Crystal record: Ca4AsS2Cl (I4/mmm)

The starting structure is a calculated one from the Alexandria database (agm004850923).

We optimised the atoms and lattice with plane-wave r2SCAN in VASP, keeping the symmetry. We then ran the hybrid HSE06 (VASP) on the result.

Computing times, on virtual CPUs of a shared Intel Xeon server
Method | k-points | One run
r2SCAN (VASP) | 6×6×6 | 5.6 min on 1 CPU
r2SCAN+D3(BJ) (VASP) | 6×6×6 | 4.6 min on 2 CPUs
mTASK (VASP) | 6×6×6 | 28 min on 1 CPU
HSE06 (VASP) | 3×3×3 | 2.4 min on 8 CPUs
DD-r2SCANH (VASP) | 3×3×3 | 2.2 min on 8 CPUs
One run is the wall time to compute the 8-atom cell from scratch, at fixed geometry with those k-points, plus any analysis of its bands, orbitals and charges, which differs between methods. One run of DD-r2SCANH (VASP) leaves out the run for its permittivity.

The formation energy's elemental references include the S8 molecule. For the thermal conductivity, force constants were fitted to randomly displaced supercells, with k-meshes of their own, for the phonons' Boltzmann equation with three-phonon, four-phonon and isotope scattering. The crystal is perfect, ordered and at its 0 K volume, and conduction and scattering by electrons are left out. With r2SCAN or PBEsol, half of about 90 measured crystals came within a fifth and nine in ten within a factor of 2, not counting the softest and most anharmonic, for which no value is given. Where no program gave Born charges under r2SCAN, PBEsol's were used, which in eleven tests changed a value by up to 4%. A learned potential lacks long-range dipole forces, and is typically 10 to 25% from DFT.

The crystal is tetragonal (I4/mmm). Its primitive cell in POSCAR format:
Ca4AsS2Cl
1.0
-2.8898 2.8898 5.8567
2.8898 -2.8898 5.8567
2.8898 2.8898 -5.8567
S Cl Ca As
2 1 4 1
Direct
0.75 0.25 0.5
0.25 0.75 0.5
0.5 0.5 0
0.5 0 0.5
0 0.5 0.5
0.2405 0.2405 0
0.7595 0.7595 0
0 0 0

At 0 K, r2SCAN finds no imaginary vibration at the zone centre.

Property | r2SCAN | HSE06
Band gap (eV) | 1.73 | 2.25
Formation energy (eV/atom) | −2.183 | n/a
Volume per atom (Å³) | 24.46 | n/a
Mean lattice thermal conductivity at 300 K (W/(m K)) | 9.39 | n/a

In r2SCAN the gap is nearly direct; the valence edge is mainly As p; the conduction edge is mainly Ca d. mTASK in the program VASP disagrees on the band gap, giving 2.89 eV.